Relaxed structures: Li2ZrO3

In Li2ZrO3, a fraction x of the Zr atoms was replaced by Hf. Every composition used one cell of 12 atoms with 2 of these sites, and the atoms and the lattice relaxed.

Li2HfO3 (C2/c), relaxed in PBE (VASP):
{"group": "C2/c", "cell": {"a": 5.439, "b": 8.996, "c": 5.409, "beta": 113.0}, "sites": [["Hf", "4e", 0, 0.0906, 0.75], ["Li", "4e", 0, 0.2601, 0.25], ["Li", "4e", 0, 0.4244, 0.75], ["O", "4c", 0.25, 0.25, 0], ["O", "8f", 0.2276, 0.0753, 0.5167]]}
